Tetragonal Mg5Pd from first principles

Mg5Pd was built from Mg5Ni (P4/mmm) by replacing Ni by Pd.

The geometry is from r2SCAN (our DFT code, 500 eV cutoff) under symmetry constraints. Values from the hybrid HSE06 (our DFT code) follow a separate relaxation.

Computing times, on virtual CPUs of a shared AMD EPYC server
Method | k-points | One run
r2SCAN (our DFT code) | 12×12×3 | 32 s on 1 CPU
SCAN (VASP) | 12×12×3 | not given
MS-B86bl (VASP) | 12×12×3 | not given
HSE06 (our DFT code) | 10×10×3 | 31 s on 4 CPUs
One run is the wall time to compute the 6-atom cell from scratch, at fixed geometry with those k-points, plus any analysis of its bands, orbitals and charges, which differs between methods.

The plasma energy is the unscreened one, from the bands' slopes on the Fermi surface, which was sampled on a fine grid of its own, and not on the k-mesh. It is not the plasmon's energy, which is shifted by transitions between bands. Among metals that have been measured, Drude fits to optical data mostly come within 10% of such values for simple and noble metals. They are up to about 40% lower for transition metals and their compounds, and lower still for strongly correlated ones. The mean over directions is a root mean square. The resistivity is only the part that phonons cause in a perfect, ordered crystal, by the Boltzmann equation with harmonic phonons and no thermal expansion. In tests, half of 74 compounds measured 1.1 to 2 times r2SCAN's value, or 1.2 to 2.1 times PBEsol's, in part from their defects. A quarter measured more, carbides often several times as much, and a few about a third less than was computed. The mean over directions is the inverse of the mean conductivity, and is near a polycrystal's value. HSE06 tends to make a metal's bands too wide and its moments too large, so a GGA is often nearer to measurement.

The crystal is tetragonal (P4/mmm). Its primitive cell in fractional coordinates:
a, b, c = 3.255, 3.255, 11.393 Å; α, β, γ = 90°, 90°, 90°
Mg 0 0 0
Mg 0 0 0.3703
Mg 0 0 0.6297
Mg 0.5 0.5 0.1844
Mg 0.5 0.5 0.8156
Pd 0.5 0.5 0.5

At 0 K, r2SCAN finds no imaginary vibration in a supercell of 192 atoms.

Property | r2SCAN | HSE06
Formation energy (eV/atom) | −0.248 | −0.297
Volume per atom (Å³) | 20.12 | 20.46
Resistivity from phonons at 300 K (mean over directions), in μΩ cm | 5.80 | n/a
Drude plasma energy (mean over directions), in eV | 6.59 | n/a

It has no band gap in r2SCAN. It has none in HSE06 either.